Relaxed structures: HfNi2Te3

Films of HfNi2Te3 with (001) faces were cut to different thicknesses. Each has the bulk's composition, and bare surfaces. Indices refer to the conventional cell of the ordered crystal (C2/m). The in-plane lattice was held at the bulk's, and all atoms relaxed.

HfNi2Te3 (C2/m), relaxed in r2SCAN+rVV10:
{"group": "C2/m", "cell": {"a": 19.925, "b": 3.846, "c": 7.249, "beta": 99.91}, "sites": [["Hf", "4i", 0.1486, 0.5, 0.0449], ["Ni", "4i", 0.0515, 0, 0.1428], ["Ni", "4i", 0.2181, 0.5, 0.4106], ["Te", "4i", 0.0729, 0, 0.8098], ["Te", "4i", 0.0888, 0.5, 0.3642], ["Te", "4i", 0.2448, 0.5, 0.7697]]}

The (001) surface of HfNi2Te3 (C2/m), 7.1 Å film, relaxed in r2SCAN:
12
Lattice="3.8758 0 0 -1.9379 10.05 0 0 0 18.8577" pbc="T T F"
Ni 0 5.083 6.815
Te 0 7.551 6.821
Te 1.938 3.85 7.613
Te 0 0.484 8.075
Ni 1.938 7.98 8.427
Hf 0 5.856 9.136
Hf 1.938 1.759 9.722
Ni 1.938 9.685 10.431
Te 1.938 7.131 10.783
Te 0 3.765 11.245
Te 1.938 0.064 12.037
Ni 1.938 2.532 12.042

The (001) surface of HfNi2Te3 (C2/m), 7.1 Å film, relaxed in PBEsol:
12
Lattice="3.7944 0 0 -1.8972 9.8637 0 0 0 18.8577" pbc="T T F"
Ni 0 5 6.775
Te 0 7.455 6.831
Te 1.897 3.743 7.598
Te 0 0.485 8.036
Ni 1.897 7.815 8.472
Hf 0 5.734 9.119
Hf 1.897 1.74 9.739
Ni 1.897 9.523 10.386
Te 1.897 6.989 10.822
Te 0 3.731 11.26
Te 1.897 0.019 12.027
Ni 1.897 2.474 12.082

The (001) surface of HfNi2Te3 (C2/m), 7.1 Å film, relaxed in r2SCAN+rVV10:
12
Lattice="3.8456 0 0 -1.9228 9.9632 0 0 0 18.8577" pbc="T T F"
Ni 0 5.04 6.794
Te 0 7.503 6.818
Te 1.923 3.805 7.61
Te 0 0.488 8.064
Ni 1.923 7.906 8.439
Hf 0 5.802 9.124
Hf 1.923 1.747 9.734
Ni 1.923 9.607 10.418
Te 1.923 7.061 10.793
Te 0 3.744 11.248
Te 1.923 0.047 12.04
Ni 1.923 2.51 12.064

The (001) surface of HfNi2Te3 (C2/m), 14.2 Å film, relaxed in r2SCAN+rVV10:
24
Lattice="3.8456 0 0 -1.9228 9.9632 0 0 0 25.9646" pbc="T T F"
Ni 0 5.084 6.755
Te 0 7.55 6.759
Te 1.923 3.876 7.623
Te 0 0.527 8.04
Ni 1.923 7.951 8.391
Hf 0 5.883 9.072
Hf 1.923 1.769 9.702
Ni 1.923 9.64 10.4
Te 1.923 7.102 10.76
Te 0 3.64 11.07
Te 1.923 0.146 11.972
Ni 1.923 2.664 12.326
Ni 0 3.679 13.639
Te 0 6.197 13.993
Te 1.923 2.702 14.895
Te 1.923 9.204 15.205
Ni 1.923 6.666 15.565
Hf 0 4.573 16.262
Hf 1.923 0.46 16.893
Ni 1.923 8.355 17.574
Te 1.923 5.816 17.924
Te 0 2.466 18.342
Ni 1.923 1.259 19.209
Te 0 8.756 19.206

The (001) surface of HfNi2Te3 (C2/m), 21.3 Å film, relaxed in r2SCAN:
36
Lattice="3.8758 0 0 -1.9379 10.05 0 0 0 33.0715" pbc="T T F"
Ni 0 5.207 6.718
Te 0 7.679 6.7
Te 1.938 4 7.568
Te 0 0.614 7.98
Ni 1.938 8.116 8.309
Hf 0 6.016 9.021
Hf 1.938 1.863 9.637
Ni 1.938 9.817 10.342
Te 1.938 7.26 10.674
Te 0 3.734 11.02
Te 1.938 0.238 11.908
Ni 1.938 2.757 12.275
Ni 0 3.755 13.595
Te 0 6.28 13.956
Te 1.938 2.795 14.872
Te 1.938 9.317 15.189
Ni 1.938 6.764 15.51
Hf 0 4.675 16.224
Hf 1.938 0.505 16.847
Ni 1.938 8.466 17.561
Te 1.938 5.914 17.883
Te 0 2.386 18.199
Te 0 8.951 19.115
Ni 1.938 1.426 19.476
Ni 0 2.423 20.796
Te 0 4.942 21.164
Te 1.938 1.446 22.052
Te 1.938 7.97 22.397
Ni 1.938 5.414 22.73
Hf 0 3.318 23.435
Hf 0 9.215 24.051
Ni 1.938 7.115 24.763
Te 1.938 4.566 25.091
Te 0 1.18 25.503
Te 0 7.552 26.372
Ni 0 10.024 26.354

The (001) surface of HfNi2Te3 (C2/m), 21.3 Å film, relaxed in PBEsol:
36
Lattice="3.7944 0 0 -1.8972 9.8637 0 0 0 33.0715" pbc="T T F"
Ni 0 4.99 6.757
Te 0 7.452 6.787
Te 1.897 3.757 7.629
Te 0 0.467 8.036
Ni 1.897 7.813 8.442
Hf 0 5.77 9.081
Hf 1.897 1.702 9.729
Ni 1.897 9.505 10.401
Te 1.897 6.975 10.805
Te 0 3.582 11.074
Te 1.897 0.084 12.009
Ni 1.897 2.587 12.343
Ni 0 3.68 13.609
Te 0 6.19 13.938
Te 1.897 2.703 14.899
Te 1.897 9.152 15.143
Ni 1.897 6.637 15.546
Hf 0 4.597 16.214
Hf 1.897 0.487 16.857
Ni 1.897 8.312 17.526
Te 1.897 5.796 17.928
Te 0 2.382 18.173
Te 0 8.758 19.134
Ni 1.897 1.404 19.463
Ni 0 2.498 20.728
Te 0 5.001 21.062
Te 1.897 1.503 21.997
Te 1.897 7.974 22.267
Ni 1.897 5.444 22.67
Hf 0 3.382 23.343
Hf 0 9.179 23.99
Ni 1.897 7.135 24.63
Te 1.897 4.617 25.035
Te 0 1.328 25.443
Ni 1.897 0.095 26.314
Te 0 7.496 26.285

The (001) surface of HfNi2Te3 (C2/m), 21.3 Å film, relaxed in r2SCAN+rVV10:
36
Lattice="3.8456 0 0 -1.9228 9.9632 0 0 0 33.0715" pbc="T T F"
Ni 0 5.139 6.742
Te 0 7.606 6.744
Te 1.923 3.926 7.601
Te 0 0.584 8.011
Ni 1.923 8.012 8.374
Hf 0 5.937 9.056
Hf 1.923 1.82 9.683
Ni 1.923 9.704 10.376
Te 1.923 7.158 10.738
Te 0 3.692 11.048
Te 1.923 0.197 11.957
Ni 1.923 2.708 12.309
Ni 0 3.725 13.606
Te 0 6.242 13.954
Te 1.923 2.759 14.886
Te 1.923 9.243 15.166
Ni 1.923 6.707 15.528
Hf 0 4.641 16.225
Hf 1.923 0.495 16.847
Ni 1.923 8.392 17.544
Te 1.923 5.857 17.906
Te 0 2.377 18.185
Te 0 8.857 19.118
Ni 1.923 1.41 19.465
Ni 0 2.428 20.762
Te 0 4.939 21.115
Te 1.923 1.444 22.023
Te 1.923 7.941 22.333
Ni 1.923 5.396 22.695
Hf 0 3.315 23.388
Hf 0 9.162 24.016
Ni 1.923 7.087 24.698
Te 1.923 4.552 25.06
Te 0 1.209 25.47
Te 0 7.493 26.328
Ni 0 9.96 26.33
